Relaxed structures: FePdNi6

Biaxial strain was applied to FePdNi6 in the (001) plane. Positive strain is tensile. The atoms and the rest of the lattice relaxed, so that the only stress is the imposed one.

FePdNi6 (P4/mmm), +1.5% biaxial strain in the (001) plane, spin-polarized, relaxed in PBEsol (VASP):
{"group": "P4/mmm", "cell": {"a": 3.595, "c": 6.92}, "sites": [["Fe", "1b", 0, 0, 0.5], ["Ni", "1c", 0.5, 0.5, 0], ["Ni", "1d", 0.5, 0.5, 0.5], ["Ni", "4i", 0, 0.5, 0.2609], ["Pd", "1a", 0, 0, 0]]}

FePdNi6 (P4/mmm), +3% biaxial strain in the (001) plane, spin-polarized, relaxed in PBEsol (VASP):
{"group": "P4/mmm", "cell": {"a": 3.648, "c": 6.788}, "sites": [["Fe", "1b", 0, 0, 0.5], ["Ni", "1c", 0.5, 0.5, 0], ["Ni", "1d", 0.5, 0.5, 0.5], ["Ni", "4i", 0, 0.5, 0.2613], ["Pd", "1a", 0, 0, 0]]}

FePdNi6 (P4/mmm), +4.5% biaxial strain in the (001) plane, spin-polarized, relaxed in PBEsol (VASP):
{"group": "P4/mmm", "cell": {"a": 3.701, "c": 6.647}, "sites": [["Fe", "1b", 0, 0, 0.5], ["Ni", "1c", 0.5, 0.5, 0], ["Ni", "1d", 0.5, 0.5, 0.5], ["Ni", "4i", 0, 0.5, 0.2618], ["Pd", "1a", 0, 0, 0]]}

FePdNi6 (P4/mmm), +4.5% biaxial strain in the (001) plane, other dimensions held, spin-polarized, relaxed in PBEsol (VASP):
{"group": "P4/mmm", "cell": {"a": 3.701, "c": 7.047}, "sites": [["Fe", "1b", 0, 0, 0.5], ["Ni", "1c", 0.5, 0.5, 0], ["Ni", "1d", 0.5, 0.5, 0.5], ["Ni", "4i", 0, 0.5, 0.2614], ["Pd", "1a", 0, 0, 0]]}
